Relaxed structures: ZrSSe

The crystal structure of ZrSSe was changed from P3m1 to Cmc21 or P21/m. The composition was held, and the atoms and the lattice relaxed within each structure's symmetry.

ZrSSe (P3m1), relaxed in HSE06+D3 (VASP):
{"group": "P3m1", "cell": {"a": 3.717, "c": 6.17}, "sites": [["S", "1a", 0, 0, 0.7757], ["Se", "1c", "2/3", "1/3", 0.2617], ["Zr", "1b", "1/3", "2/3", 0.0001]]}

ZrSSe (P63mc), relaxed in HSE06+D3 (VASP):
{"group": "P6_3mc", "cell": {"a": 3.717, "c": 12.5}, "sites": [["S", "2b", "1/3", "2/3", 0.1105], ["Se", "2a", 0, 0, 0.3706], ["Zr", "2b", "1/3", "2/3", 0.4998]]}

ZrSSe (P63mc), relaxed in rev-vdW-DF2 (Quantum ESPRESSO):
{"group": "P6_3mc", "cell": {"a": 3.718, "c": 12.182}, "sites": [["S", "2b", "1/3", "2/3", 0.1151], ["Se", "2a", 0, 0, 0.3659], ["Zr", "2b", "1/3", "2/3", 0.4999]]}

ZrSSe (P63mc), relaxed in LDA (GPAW):
{"group": "P6_3mc", "cell": {"a": 3.645, "c": 11.791}, "sites": [["S", "2b", "1/3", "2/3", 0.1181], ["Se", "2a", 0, 0, 0.3623], ["Zr", "2b", "1/3", "2/3", 0.5005]]}

ZrSSe (P21/m), relaxed in HSE06+D3 (VASP):
{"group": "P2_1/m", "cell": {"a": 6.213, "b": 3.718, "c": 6.435, "beta": 90.79}, "sites": [["S", "2e", 0.2283, 0.75, 0.0872], ["Se", "2e", 0.255, 0.25, 0.5863], ["Zr", "2e", 0.003, 0.25, 0.2453]]}

ZrSSe (P21/m), relaxed in rev-vdW-DF2 (Quantum ESPRESSO):
{"group": "P2_1/m", "cell": {"a": 6.048, "b": 3.719, "c": 6.428, "beta": 90.56}, "sites": [["S", "2e", 0.2397, 0.75, 0.0856], ["Se", "2e", 0.2635, 0.25, 0.5863], ["Zr", "2e", 0.0047, 0.25, 0.2453]]}

ZrSSe (P21/m), relaxed in LDA (GPAW):
{"group": "P2_1/m", "cell": {"a": 5.842, "b": 3.645, "c": 6.294, "beta": 90.77}, "sites": [["S", "2e", 0.2457, 0.75, 0.0876], ["Se", "2e", 0.2726, 0.25, 0.5863], ["Zr", "2e", 0.0031, 0.25, 0.2449]]}
